Trigonal GeHf4S7Se3 from first principles

This crystal was modelled from ZrSn4S7Se3 (P3m1; itself made from SnS2 by substitution) by replacing Zr by Ge, then replacing Sn by Hf.

How was it computed?
The geometry is from r2SCAN+rVV10 (VASP, 500 eV cutoff) under symmetry constraints. Single-point runs followed with the hybrid HSE06 (VASP) and the hybrid PBE0 (VASP). Values from rev-vdW-DF2 (VASP) follow a separate relaxation.

Computing times, on virtual CPUs of a shared Intel Xeon server
Method | k-points | One run
r2SCAN+rVV10 (VASP) | 11×11×1 | 2.8 min on 16 CPUs
rev-vdW-DF2 (VASP) | 11×11×1 | 2.9 min on 8 CPUs
r2SCAN (VASP) | 11×11×1 | 26 min on 2 CPUs
PBE0 (VASP) | 6×6×1 | 28 min on 16 CPUs
HSE06 (VASP) | 6×6×1 | 29 min on 16 CPUs
One run is the wall time to compute the 15-atom cell from scratch, at fixed geometry with those k-points, plus any analysis of its bands, orbitals and charges, which differs between methods.

The formation energy's elemental references include the S8 molecule. PBE0 is a global hybrid on PBE. PBE0 typically makes a semiconductor's gap 0.5 eV too wide.

Where are the atoms?
The crystal is trigonal (P3m1). Its primitive cell in extended XYZ format, in Å:
15
Lattice="3.6257 0 0 -1.8129 3.14 0 0 0 29.7852" pbc="T T T"
S 0 2.093 1.375
S 1.813 1.047 4.373
S 0 2.093 13.365
S 0 2.093 19.423
S 1.813 1.047 22.422
S 0 2.093 25.291
S 1.813 1.047 28.291
Se 0 2.093 7.413
Se 1.813 1.047 10.549
Se 1.813 1.047 16.382
Ge 0 0 12.024
Hf 0 0 29.725
Hf 0 0 5.783
Hf 0 0 18.01
Hf 0 0 23.856

Ge has 3 S at 2.49 and 3 Se at 2.56 Å.

What does the calculation predict?
Band gap (eV): r2SCAN+rVV10 gives 0.16, HSE06 gives 0.59, rev-vdW-DF2 gives 0.00, PBE0 gives 1.20
Formation energy (eV/atom): r2SCAN+rVV10 gives −1.483, rev-vdW-DF2 gives −1.345
Volume per atom (Å³): r2SCAN+rVV10 gives 22.61, rev-vdW-DF2 gives 22.36